Relaxed structures: GaB5N4P2

In GaB5N4P2, every Ga atom was replaced by Al or In. Each began in the structure of GaB5N4P2, and the atoms and the lattice relaxed within its symmetry.

GaB5N4P2 (P3m1), unstable to distortion according to a learned potential, relaxed in PBE+D3(BJ) (VASP):
{"group": "P3m1", "cell": {"a": 2.861, "c": 19.64}, "sites": [["B", "1a", 0, 0, 0.0092], ["B", "1a", 0, 0, 0.3289], ["B", "1a", 0, 0, 0.6762], ["B", "1b", "1/3", "2/3", 0.4835], ["B", "1b", "1/3", "2/3", 0.8439], ["Ga", "1b", "1/3", "2/3", 0.1754], ["N", "1b", "1/3", "2/3", 0.3277], ["N", "1b", "1/3", "2/3", 0.6758], ["N", "1c", "2/3", "1/3", 0.1485], ["N", "1c", "2/3", "1/3", 0.8408], ["P", "1b", "1/3", "2/3", 0.982], ["P", "1c", "2/3", "1/3", 0.5082]]}

AlB5N4P2 (P3m1), unstable to distortion according to a learned potential, relaxed in PBE+D3(BJ) (VASP):
{"group": "P3m1", "cell": {"a": 2.64, "c": 18.81}, "sites": [["Al", "1b", "1/3", "2/3", 0.1748], ["B", "1a", 0, 0, 0.0807], ["B", "1a", 0, 0, 0.3013], ["B", "1a", 0, 0, 0.655], ["B", "1b", "1/3", "2/3", 0.4129], ["B", "1b", "1/3", "2/3", 0.8297], ["N", "1b", "1/3", "2/3", 0.3357], ["N", "1b", "1/3", "2/3", 0.6551], ["N", "1c", "2/3", "1/3", 0.2309], ["N", "1c", "2/3", "1/3", 0.8296], ["P", "1b", "1/3", "2/3", 0.0161], ["P", "1c", "2/3", "1/3", 0.4782]]}

InB5N4P2 (P3m1), held on the lattice of GaB5N4P2, relaxed in PBE+D3(BJ) (VASP):
{"group": "P3m1", "cell": {"a": 2.861, "c": 19.64}, "sites": [["B", "1a", 0, 0, 0.0697], ["B", "1a", 0, 0, 0.3621], ["B", "1a", 0, 0, 0.6687], ["B", "1b", "1/3", "2/3", 0.4636], ["B", "1b", "1/3", "2/3", 0.8223], ["In", "1b", "1/3", "2/3", 0.2354], ["N", "1b", "1/3", "2/3", 0.3846], ["N", "1b", "1/3", "2/3", 0.6691], ["N", "1c", "2/3", "1/3", 0.071], ["N", "1c", "2/3", "1/3", 0.8113], ["P", "1b", "1/3", "2/3", 0.9264], ["P", "1c", "2/3", "1/3", 0.5158]]}
